Relaxed structures: Ga6P3AsSb2

In Ga6P3AsSb2, one Sb atom in 6 (site 2 of 2) was replaced by Ge, Se or Sn. All runs used one cell of 36 atoms, in which the atoms and the lattice relaxed.

Ga6P3AsSb2 (P3m1), relaxed in SG4 (VASP):
{"group": "P3m1", "cell": {"a": 4.021, "c": 19.778}, "sites": [["As", "1b", "1/3", "2/3", 0.9583], ["Ga", "1a", 0, 0, 0.4938], ["Ga", "1a", 0, 0, 0.9988], ["Ga", "1b", "1/3", "2/3", 0.3397], ["Ga", "1b", "1/3", "2/3", 0.8353], ["Ga", "1c", "2/3", "1/3", 0.186], ["Ga", "1c", "2/3", "1/3", 0.6482], ["P", "1a", 0, 0, 0.6133], ["P", "1b", "1/3", "2/3", 0.4588], ["P", "1c", "2/3", "1/3", 0.304], ["Sb", "1a", 0, 0, 0.1319], ["Sb", "1c", "2/3", "1/3", 0.7819]]}

Ge substituting for Sb (site 2 of 2) in Ga6P3AsSb2 (P3m1), 1 in 6, spin-polarized, relaxed in r2SCAN (VASP):
{"group": "P31m", "cell": {"a": 6.941, "c": 19.879}, "sites": [["As", "3c", 0, 0.6672, 0.0443], ["Ga", "1a", 0, 0, 0.343], ["Ga", "1a", 0, 0, 0.8148], ["Ga", "2b", "1/3", "2/3", 0.3497], ["Ga", "2b", "1/3", "2/3", 0.8144], ["Ga", "3c", 0, 0.3321, 0.5036], ["Ga", "3c", 0, 0.333, 0.0031], ["Ga", "3c", 0, 0.6667, 0.6595], ["Ga", "3c", 0, 0.6891, 0.1676], ["Ge", "1a", 0, 0, 0.2193], ["P", "1a", 0, 0, 0.697], ["P", "2b", "1/3", "2/3", 0.6968], ["P", "3c", 0, 0.3315, 0.385], ["P", "3c", 0, 0.6661, 0.5409], ["Sb", "2b", "1/3", "2/3", 0.2167], ["Sb", "3c", 0, 0.3338, 0.8696]]}

Ge substituting for Sb (site 2 of 2) in Ga6P3AsSb2 (P3m1), 1 in 6, spin-polarized, relaxed in PBEsol (VASP):
{"group": "P31m", "cell": {"a": 6.92, "c": 19.836}, "sites": [["As", "3c", 0, 0.667, 0.0444], ["Ga", "1a", 0, 0, 0.3435], ["Ga", "1a", 0, 0, 0.8144], ["Ga", "2b", "1/3", "2/3", 0.35], ["Ga", "2b", "1/3", "2/3", 0.814], ["Ga", "3c", 0, 0.3325, 0.5038], ["Ga", "3c", 0, 0.3329, 0.0029], ["Ga", "3c", 0, 0.6667, 0.6594], ["Ga", "3c", 0, 0.6893, 0.1677], ["Ge", "1a", 0, 0, 0.2199], ["P", "1a", 0, 0, 0.6966], ["P", "2b", "1/3", "2/3", 0.6964], ["P", "3c", 0, 0.3315, 0.3851], ["P", "3c", 0, 0.6663, 0.5408], ["Sb", "2b", "1/3", "2/3", 0.217], ["Sb", "3c", 0, 0.3338, 0.8696]]}

Se substituting for Sb (site 2 of 2) in Ga6P3AsSb2 (P3m1), 1 in 6, relaxed in r2SCAN (VASP):
{"group": "P31m", "cell": {"a": 6.999, "c": 19.796}, "sites": [["As", "3c", 0, 0.6703, 0.0417], ["Ga", "1a", 0, 0, 0.3536], ["Ga", "1a", 0, 0, 0.8157], ["Ga", "2b", "1/3", "2/3", 0.352], ["Ga", "2b", "1/3", "2/3", 0.8149], ["Ga", "3c", 0, 0.3317, 0.5061], ["Ga", "3c", 0, 0.3355, 0.001], ["Ga", "3c", 0, 0.6666, 0.6609], ["Ga", "3c", 0, 0.6747, 0.1646], ["P", "1a", 0, 0, 0.6969], ["P", "2b", "1/3", "2/3", 0.6964], ["P", "3c", 0, 0.3333, 0.3852], ["P", "3c", 0, 0.666, 0.5409], ["Sb", "2b", "1/3", "2/3", 0.2181], ["Sb", "3c", 0, 0.3344, 0.8678], ["Se", "1a", 0, 0, 0.2166]]}

Se substituting for Sb (site 2 of 2) in Ga6P3AsSb2 (P3m1), 1 in 6, relaxed in PBEsol (VASP):
{"group": "P31m", "cell": {"a": 6.977, "c": 19.743}, "sites": [["As", "3c", 0, 0.6704, 0.0417], ["Ga", "1a", 0, 0, 0.3534], ["Ga", "1a", 0, 0, 0.8154], ["Ga", "2b", "1/3", "2/3", 0.3524], ["Ga", "2b", "1/3", "2/3", 0.8144], ["Ga", "3c", 0, 0.3318, 0.5061], ["Ga", "3c", 0, 0.3356, 0.0009], ["Ga", "3c", 0, 0.6666, 0.6608], ["Ga", "3c", 0, 0.6755, 0.1649], ["P", "1a", 0, 0, 0.6966], ["P", "2b", "1/3", "2/3", 0.696], ["P", "3c", 0, 0.3333, 0.3853], ["P", "3c", 0, 0.666, 0.5407], ["Sb", "2b", "1/3", "2/3", 0.2186], ["Sb", "3c", 0, 0.3346, 0.8678], ["Se", "1a", 0, 0, 0.2177]]}

Sn substituting for Sb (site 2 of 2) in Ga6P3AsSb2 (P3m1), 1 in 6, relaxed in r2SCAN (VASP):
{"group": "P31m", "cell": {"a": 6.969, "c": 19.999}, "sites": [["As", "3c", 0, 0.665, 0.0411], ["Ga", "1a", 0, 0, 0.3498], ["Ga", "1a", 0, 0, 0.8143], ["Ga", "2b", "1/3", "2/3", 0.3514], ["Ga", "2b", "1/3", "2/3", 0.8146], ["Ga", "3c", 0, 0.3319, 0.0003], ["Ga", "3c", 0, 0.3344, 0.506], ["Ga", "3c", 0, 0.6668, 0.6606], ["Ga", "3c", 0, 0.6724, 0.1631], ["P", "1a", 0, 0, 0.6972], ["P", "2b", "1/3", "2/3", 0.6973], ["P", "3c", 0, 0.3334, 0.3878], ["P", "3c", 0, 0.6672, 0.5425], ["Sb", "2b", "1/3", "2/3", 0.2173], ["Sb", "3c", 0, 0.3329, 0.8679], ["Sn", "1a", 0, 0, 0.2197]]}

Sn substituting for Sb (site 2 of 2) in Ga6P3AsSb2 (P3m1), 1 in 6, relaxed in PBEsol (VASP):
{"group": "P31m", "cell": {"a": 6.949, "c": 19.965}, "sites": [["As", "3c", 0, 0.6651, 0.0412], ["Ga", "1a", 0, 0, 0.351], ["Ga", "1a", 0, 0, 0.8135], ["Ga", "2b", "1/3", "2/3", 0.3518], ["Ga", "2b", "1/3", "2/3", 0.8138], ["Ga", "3c", 0, 0.3321, 0.0003], ["Ga", "3c", 0, 0.3344, 0.5059], ["Ga", "3c", 0, 0.6668, 0.6604], ["Ga", "3c", 0, 0.6734, 0.1633], ["P", "1a", 0, 0, 0.6966], ["P", "2b", "1/3", "2/3", 0.6967], ["P", "3c", 0, 0.3334, 0.3878], ["P", "3c", 0, 0.6673, 0.5423], ["Sb", "2b", "1/3", "2/3", 0.2179], ["Sb", "3c", 0, 0.333, 0.8679], ["Sn", "1a", 0, 0, 0.2211]]}

Sn substituting for Sb (site 2 of 2) in Ga6P3AsSb2 (P3m1), 1 in 6, relaxed in SG4 (VASP):
{"group": "P31m", "cell": {"a": 6.926, "c": 19.939}, "sites": [["As", "3c", 0, 0.665, 0.0412], ["Ga", "1a", 0, 0, 0.3516], ["Ga", "1a", 0, 0, 0.8128], ["Ga", "2b", "1/3", "2/3", 0.3524], ["Ga", "2b", "1/3", "2/3", 0.8132], ["Ga", "3c", 0, 0.332, 0.0003], ["Ga", "3c", 0, 0.3343, 0.5061], ["Ga", "3c", 0, 0.6668, 0.6602], ["Ga", "3c", 0, 0.6733, 0.1631], ["P", "1a", 0, 0, 0.6961], ["P", "2b", "1/3", "2/3", 0.6962], ["P", "3c", 0, 0.3334, 0.3881], ["P", "3c", 0, 0.6673, 0.5422], ["Sb", "2b", "1/3", "2/3", 0.2184], ["Sb", "3c", 0, 0.3329, 0.868], ["Sn", "1a", 0, 0, 0.2216]]}
